Relaxed structures: MgLa3Ru

Biaxial strain was applied to MgLa3Ru in the (001) plane. Positive strain is tensile. Indices refer to the conventional cell of the ordered crystal (Pm-3m). The atoms and the rest of the lattice relaxed, so that the only stress is the imposed one.

MgLa3Ru (Pm-3m), unstable to distortion according to a learned potential, relaxed in LDA (Quantum ESPRESSO):
{"group": "Pm-3m", "cell": {"a": 5.409}, "sites": [["La", "3c", 0, 0.5, 0.5], ["Mg", "1a", 0, 0, 0], ["Ru", "1b", 0.5, 0.5, 0.5]]}

MgLa3Ru (Pm-3m), unstable to distortion according to a learned potential, relaxed in MS1 (VASP):
{"group": "Pm-3m", "cell": {"a": 5.516}, "sites": [["La", "3c", 0, 0.5, 0.5], ["Mg", "1a", 0, 0, 0], ["Ru", "1b", 0.5, 0.5, 0.5]]}

MgLa3Ru (Pm-3m), unstable to distortion according to a learned potential, relaxed in r2SCAN+rVV10 (VASP):
{"group": "Pm-3m", "cell": {"a": 5.51}, "sites": [["La", "3c", 0, 0.5, 0.5], ["Mg", "1a", 0, 0, 0], ["Ru", "1b", 0.5, 0.5, 0.5]]}

MgLa3Ru (Pm-3m), unstable to distortion according to a learned potential, relaxed in AM05 (SIESTA):
{"group": "Pm-3m", "cell": {"a": 5.484}, "sites": [["La", "3c", 0, 0.5, 0.5], ["Mg", "1a", 0, 0, 0], ["Ru", "1b", 0.5, 0.5, 0.5]]}

MgLa3Ru (Pm-3m), -0.5% biaxial strain in the (001) plane, relaxed in r2SCAN (VASP):
{"group": "P4/mmm", "cell": {"a": 5.502, "c": 5.55}, "sites": [["La", "1c", 0.5, 0.5, 0], ["La", "2e", 0, 0.5, 0.5], ["Mg", "1a", 0, 0, 0], ["Ru", "1d", 0.5, 0.5, 0.5]]}

MgLa3Ru (Pm-3m), -0.5% biaxial strain in the (001) plane, relaxed in PBEsol (VASP):
{"group": "P4/mmm", "cell": {"a": 5.427, "c": 5.474}, "sites": [["La", "1c", 0.5, 0.5, 0], ["La", "2e", 0, 0.5, 0.5], ["Mg", "1a", 0, 0, 0], ["Ru", "1d", 0.5, 0.5, 0.5]]}

MgLa3Ru (Pm-3m), -0.5% biaxial strain in the (001) plane, relaxed in MS1 (VASP):
{"group": "P4/mmm", "cell": {"a": 5.488, "c": 5.536}, "sites": [["La", "1c", 0.5, 0.5, 0], ["La", "2e", 0, 0.5, 0.5], ["Mg", "1a", 0, 0, 0], ["Ru", "1d", 0.5, 0.5, 0.5]]}

MgLa3Ru (Pm-3m), -0.5% biaxial strain in the (001) plane, relaxed in AM05 (SIESTA):
{"group": "P4/mmm", "cell": {"a": 5.457, "c": 5.502}, "sites": [["La", "1c", 0.5, 0.5, 0], ["La", "2e", 0, 0.5, 0.5], ["Mg", "1a", 0, 0, 0], ["Ru", "1d", 0.5, 0.5, 0.5]]}

MgLa3Ru (Pm-3m), +0.5% biaxial strain in the (001) plane, relaxed in r2SCAN (VASP):
{"group": "P4/mmm", "cell": {"a": 5.557, "c": 5.51}, "sites": [["La", "1c", 0.5, 0.5, 0], ["La", "2e", 0, 0.5, 0.5], ["Mg", "1a", 0, 0, 0], ["Ru", "1d", 0.5, 0.5, 0.5]]}

MgLa3Ru (Pm-3m), +0.5% biaxial strain in the (001) plane, relaxed in PBEsol (VASP):
{"group": "P4/mmm", "cell": {"a": 5.482, "c": 5.435}, "sites": [["La", "1c", 0.5, 0.5, 0], ["La", "2e", 0, 0.5, 0.5], ["Mg", "1a", 0, 0, 0], ["Ru", "1d", 0.5, 0.5, 0.5]]}

MgLa3Ru (Pm-3m), +0.5% biaxial strain in the (001) plane, relaxed in MS1 (VASP):
{"group": "P4/mmm", "cell": {"a": 5.543, "c": 5.497}, "sites": [["La", "1c", 0.5, 0.5, 0], ["La", "2e", 0, 0.5, 0.5], ["Mg", "1a", 0, 0, 0], ["Ru", "1d", 0.5, 0.5, 0.5]]}

MgLa3Ru (Pm-3m), +0.5% biaxial strain in the (001) plane, relaxed in AM05 (SIESTA):
{"group": "P4/mmm", "cell": {"a": 5.511, "c": 5.465}, "sites": [["La", "1c", 0.5, 0.5, 0], ["La", "2e", 0, 0.5, 0.5], ["Mg", "1a", 0, 0, 0], ["Ru", "1d", 0.5, 0.5, 0.5]]}

MgLa3Ru (Pm-3m), +1% biaxial strain in the (001) plane, relaxed in r2SCAN (VASP):
{"group": "P4/mmm", "cell": {"a": 5.585, "c": 5.491}, "sites": [["La", "1c", 0.5, 0.5, 0], ["La", "2e", 0, 0.5, 0.5], ["Mg", "1a", 0, 0, 0], ["Ru", "1d", 0.5, 0.5, 0.5]]}

MgLa3Ru (Pm-3m), +1% biaxial strain in the (001) plane, relaxed in PBEsol (VASP):
{"group": "P4/mmm", "cell": {"a": 5.509, "c": 5.417}, "sites": [["La", "1c", 0.5, 0.5, 0], ["La", "2e", 0, 0.5, 0.5], ["Mg", "1a", 0, 0, 0], ["Ru", "1d", 0.5, 0.5, 0.5]]}

MgLa3Ru (Pm-3m), +1% biaxial strain in the (001) plane, relaxed in LDA (Quantum ESPRESSO):
{"group": "P4/mmm", "cell": {"a": 5.462, "c": 5.372}, "sites": [["La", "1c", 0.5, 0.5, 0], ["La", "2e", 0, 0.5, 0.5], ["Mg", "1a", 0, 0, 0], ["Ru", "1d", 0.5, 0.5, 0.5]]}

MgLa3Ru (Pm-3m), +1% biaxial strain in the (001) plane, relaxed in MS1 (VASP):
{"group": "P4/mmm", "cell": {"a": 5.571, "c": 5.481}, "sites": [["La", "1c", 0.5, 0.5, 0], ["La", "2e", 0, 0.5, 0.5], ["Mg", "1a", 0, 0, 0], ["Ru", "1d", 0.5, 0.5, 0.5]]}

MgLa3Ru (Pm-3m), +1% biaxial strain in the (001) plane, relaxed in r2SCAN+rVV10 (VASP):
{"group": "P4/mmm", "cell": {"a": 5.565, "c": 5.472}, "sites": [["La", "1c", 0.5, 0.5, 0], ["La", "2e", 0, 0.5, 0.5], ["Mg", "1a", 0, 0, 0], ["Ru", "1d", 0.5, 0.5, 0.5]]}

MgLa3Ru (Pm-3m), +1% biaxial strain in the (001) plane, relaxed in AM05 (SIESTA):
{"group": "P4/mmm", "cell": {"a": 5.539, "c": 5.449}, "sites": [["La", "1c", 0.5, 0.5, 0], ["La", "2e", 0, 0.5, 0.5], ["Mg", "1a", 0, 0, 0], ["Ru", "1d", 0.5, 0.5, 0.5]]}

MgLa3Ru (Pm-3m), +1% biaxial strain in the (001) plane, other dimensions held, relaxed in r2SCAN (VASP):
{"group": "P4/mmm", "cell": {"a": 5.585, "c": 5.53}, "sites": [["La", "1c", 0.5, 0.5, 0], ["La", "2e", 0, 0.5, 0.5], ["Mg", "1a", 0, 0, 0], ["Ru", "1d", 0.5, 0.5, 0.5]]}

MgLa3Ru (Pm-3m), +1% biaxial strain in the (001) plane, other dimensions held, relaxed in PBEsol (VASP):
{"group": "P4/mmm", "cell": {"a": 5.509, "c": 5.454}, "sites": [["La", "1c", 0.5, 0.5, 0], ["La", "2e", 0, 0.5, 0.5], ["Mg", "1a", 0, 0, 0], ["Ru", "1d", 0.5, 0.5, 0.5]]}

MgLa3Ru (Pm-3m), +1% biaxial strain in the (001) plane, other dimensions held, relaxed in MS1 (VASP):
{"group": "P4/mmm", "cell": {"a": 5.571, "c": 5.516}, "sites": [["La", "1c", 0.5, 0.5, 0], ["La", "2e", 0, 0.5, 0.5], ["Mg", "1a", 0, 0, 0], ["Ru", "1d", 0.5, 0.5, 0.5]]}

MgLa3Ru (Pm-3m), +1% biaxial strain in the (001) plane, other dimensions held, relaxed in AM05 (SIESTA):
{"group": "P4/mmm", "cell": {"a": 5.539, "c": 5.484}, "sites": [["La", "1c", 0.5, 0.5, 0], ["La", "2e", 0, 0.5, 0.5], ["Mg", "1a", 0, 0, 0], ["Ru", "1d", 0.5, 0.5, 0.5]]}
